Relaxed structures: MnCo3

In MnCo3, every Co atom was replaced by Ni, Pd or Pt. Each began in the structure of MnCo3, and the atoms and the lattice relaxed within its symmetry.

MnCo3 (Pm-3m), spin-polarized, relaxed in rev-vdW-DF2 (VASP):
{"group": "Pm-3m", "cell": {"a": 3.458}, "sites": [["Co", "3c", 0, 0.5, 0.5], ["Mn", "1a", 0, 0, 0]]}

MnPt3 (Pm-3m), spin-polarized, relaxed in rev-vdW-DF2 (VASP):
{"group": "Pm-3m", "cell": {"a": 3.903}, "sites": [["Mn", "1a", 0, 0, 0], ["Pt", "3c", 0, 0.5, 0.5]]}

MnPt3 (Pm-3m), held on the lattice of MnCo3, spin-polarized, relaxed in PBEsol (our DFT code):
{"group": "Pm-3m", "cell": {"a": 3.438}, "sites": [["Mn", "1a", 0, 0, 0], ["Pt", "3c", 0, 0.5, 0.5]]}
